Relaxed structures: Ag3In

In Ag3In, every Ag atom was replaced by Cu or Au. Each began in the structure of Ag3In, and the atoms and the lattice relaxed within its symmetry.

Ag3In (Pm-3m), relaxed in PBE+SOC (VASP):
{"group": "Pm-3m", "cell": {"a": 4.233}, "sites": [["Ag", "3c", 0, 0.5, 0.5], ["In", "1a", 0, 0, 0]]}

Cu3In (Pm-3m), relaxed in PBE+SOC (VASP):
{"group": "Pm-3m", "cell": {"a": 3.865}, "sites": [["Cu", "3c", 0, 0.5, 0.5], ["In", "1a", 0, 0, 0]]}

Au3In (Pm-3m), relaxed in PBE (ABINIT):
{"group": "Pm-3m", "cell": {"a": 4.233}, "sites": [["Au", "3c", 0, 0.5, 0.5], ["In", "1a", 0, 0, 0]]}

Au3In (Pm-3m), relaxed in PBE+SOC (VASP):
{"group": "Pm-3m", "cell": {"a": 4.221}, "sites": [["Au", "3c", 0, 0.5, 0.5], ["In", "1a", 0, 0, 0]]}

Cu3In (Pm-3m), held on the lattice of Ag3In, relaxed in r2SCAN (VASP):
{"group": "Pm-3m", "cell": {"a": 4.188}, "sites": [["Cu", "3c", 0, 0.5, 0.5], ["In", "1a", 0, 0, 0]]}

Cu3In (Pm-3m), held on the lattice of Ag3In, relaxed in PBE (ABINIT):
{"group": "Pm-3m", "cell": {"a": 4.237}, "sites": [["Cu", "3c", 0, 0.5, 0.5], ["In", "1a", 0, 0, 0]]}

Cu3In (Pm-3m), held on the lattice of Ag3In, relaxed in PBE+SOC (VASP):
{"group": "Pm-3m", "cell": {"a": 4.233}, "sites": [["Cu", "3c", 0, 0.5, 0.5], ["In", "1a", 0, 0, 0]]}
